Computed properties of MnNiP2 (P-3m1)

MnNiP2 was derived from MnNiAs2 (P-3m1; itself made from NiAs by substitution) by replacing As by P.

The geometry is from PBE (VASP, 500 eV cutoff) under symmetry constraints. Values from the machine-learned potential SevenNet-l3i5 follow a separate relaxation.

Computing times, on virtual CPUs of a shared server
Method | k-points | One run
PBE (VASP) | 12×12×7 | 3.1 min on 1 CPU
SevenNet-l3i5 | n/a | under 1 s on 1 CPU
One run is the wall time to compute the 4-atom cell from scratch, at fixed geometry with those k-points, plus any analysis of its bands, orbitals and charges, which differs between methods.

A machine-learned potential finds that this structure, once disturbed, distorts and gains at least 85 meV per atom. The density of states is a broadened average over interpolated bands, and can be 20% or more from the value at the Fermi level itself. In a related crystal, the mean Fermi velocity still moved on a denser k-mesh. The formation energy's elemental references include antiferromagnetic fcc Mn and orthorhombic P. The Fermi velocity is from interpolated bands, which at times puts it 10 to 20% too low. Bulk MnNiP2 was computed with parallel spins. At its relaxed geometry under PBE, the lower of two antiparallel starts ends within 15 meV per magnetic atom, so the true order is left open.

data_MnNiP2
_symmetry_space_group_name_H-M 'P-3m1'
_symmetry_Int_Tables_number 164
_cell_length_a 3.338
_cell_length_b 3.338
_cell_length_c 5.262
_cell_angle_alpha 90
_cell_angle_beta 90
_cell_angle_gamma 120
loop_
_atom_site_label
_atom_site_fract_x
_atom_site_fract_y
_atom_site_fract_z
Mn1 0 0 0
Ni1 0 0 0.5
P1 0.3333 0.6667 0.2578

Property | Method and value
Formation energy (eV/atom) | PBE gives −0.477, SevenNet-l3i5 gives −0.473
Spin moment per atom (μB) | PBE gives 0.45
Volume per atom (Å³) | PBE gives 12.69, SevenNet-l3i5 gives 12.53
Bulk modulus (GPa) | SevenNet-l3i5 gives 161
Density of states at E_F (states/eV per atom) | PBE gives 0.50
Mean Fermi velocity (10⁵ m/s) | PBE gives 4.4

It has no band gap in PBE, and the states at the Fermi level are mainly Mn d and Ni d.

At 0 K, SevenNet-l3i5 finds it unstable, with imaginary vibration in a supercell of 32 atoms (down to 173i cm⁻¹).